Hexagonal HfMoN2 from first principles

This crystal was modelled from HfWN2 (P-6m2; itself made from NbN by substitution) by replacing W by Mo.

How was it computed?
PBE: plane-wave DFT (VASP), gave the structure
PET-OMat-S: machine-learned potential, relaxed for itself
LAK: meta-GGA DFT (VASP), relaxed for itself
PBEsol: plane-wave DFT (Quantum ESPRESSO), relaxed for itself

Computing times, on virtual CPUs of a shared server
Method | k-points | One run
PBE (VASP) | 14×14×6 | not given
PBEsol (Quantum ESPRESSO) | 14×14×6 | 2 min on 1 CPU
LAK (VASP) | 14×14×6 | not given
PET-OMat-S | n/a | under 1 s on 1 CPU
One run is the wall time to compute the 4-atom cell from scratch, at fixed geometry with those k-points, plus any analysis of its bands, orbitals and charges, which differs between methods.

The Fermi velocity is from interpolated bands, which at times puts it 10 to 20% too low. The density of states is a broadened average over interpolated bands, and can be 20% or more from the value at the Fermi level itself.

What does the calculation predict?
Property | PBE | PET-OMat-S | LAK | PBEsol
Formation energy (eV/atom) | −0.919 | −0.965 | −0.965 | −1.118
Volume per atom (Å³) | 11.03 | 10.93 | 11.20 | 10.72
Bulk modulus (GPa) | 289 | 298 | n/a | n/a
Density of states at E_F (states/eV per atom) | 0.28 | n/a | 0.21 | 0.27
Shear modulus (GPa) | 182 | 182 | n/a | n/a
Debye temperature from elasticity (K) | 592 | 592 | n/a | n/a
Highest phonon at Γ (cm⁻¹) | 520 | 592 | n/a | n/a
Mean Fermi velocity (10⁵ m/s) | 2.3 | n/a | 2.0 | 2.5

It has no band gap in PBE, and the states at the Fermi level are mainly Mo d and Hf d.

What is known of its stability?
At 0 K, PBE finds no imaginary vibration at the zone centre.

Where are the atoms?
The crystal is hexagonal (P-6m2). Its primitive cell in extended XYZ format, in Å:
4
Lattice="2.9582 0 0 -1.4791 2.5619 0 0 0 5.8231" pbc="T T T"
N 0 1.708 4.475
N 0 1.708 1.348
Hf 1.479 0.854 2.912
Mo 1.479 0.854 0